Computed properties of Sr2NBr (R3m)

Sr2NBr was built from Ca2NBr (R3m) by replacing Ca by Sr.

Method
The geometry is from r2SCAN (VASP, 520 eV cutoff) under symmetry constraints. Single-point runs followed with G0W0@r2SCAN (VASP).

Computing times, on virtual CPUs of a shared Intel Xeon server
Method | k-points | One run
r2SCAN (VASP) | 9×9×9 | not given
v2-sregTM (VASP) | 9×9×9 | not given
GLLB-SC (GPAW) | 9×9×9 | 12 min on 2 CPUs
HSE06 (Quantum ESPRESSO) | 5×5×5 | not given
RS-DDH (VASP) | 5×5×5 | not given
G0W0@r2SCAN (VASP) | 4×4×4 | not given
evGW0@PBEsol (VASP) | 4×4×4 | not given
One run is the wall time to compute the 4-atom cell from scratch, at fixed geometry with those k-points, plus any analysis of its bands, orbitals and charges, which differs between methods. One run of RS-DDH (VASP) leaves out the run for its permittivity.

The G0W0@r2SCAN gap is rough, as its basis and k-mesh aren't fully converged. The formation energy's elemental references include the Br2 molecule. For the thermal conductivity, force constants were fitted to randomly displaced supercells, with k-meshes of their own, for the phonons' Boltzmann equation with three-phonon, four-phonon and isotope scattering. The crystal is perfect, ordered and at its 0 K volume, and conduction and scattering by electrons are left out. With r2SCAN or PBEsol, half of about 90 measured crystals came within a fifth and nine in ten within a factor of 2, not counting the softest and most anharmonic, for which no value is given. Heat that tunnels between modes is added, by Wigner's formula. Where no program gave Born charges under r2SCAN, PBEsol's were used, which in eleven tests changed a value by up to 4%. A learned potential lacks long-range dipole forces, and is typically 10 to 25% from DFT.

Structure
Trigonal, R3m (No. 160, hexagonal axes), with a = 3.906 Å, c = 22.337 Å
N 3a (0, 0, 0.3918)
Sr 3a (0, 0, 0.9982), 3a (0, 0, 0.7857)
Br 3a (0, 0, 0.5601)

Stability
At 0 K, r2SCAN finds no imaginary vibration at the zone centre.

Properties
Band gap (eV): r2SCAN gives 2.30, G0W0@r2SCAN gives 2.87
Formation energy (eV/atom): r2SCAN gives −1.565
Volume per atom (Å³): r2SCAN gives 24.60
Mean lattice thermal conductivity at 300 K (W/(m K)): r2SCAN gives 3.68

In r2SCAN the gap is indirect; the valence edge is mainly N p. The self-consistent evGW0@PBEsol in the program VASP gives a band gap of 2.80 eV. GLLB-SC in the program GPAW disagrees on the band gap, giving 4.07 eV.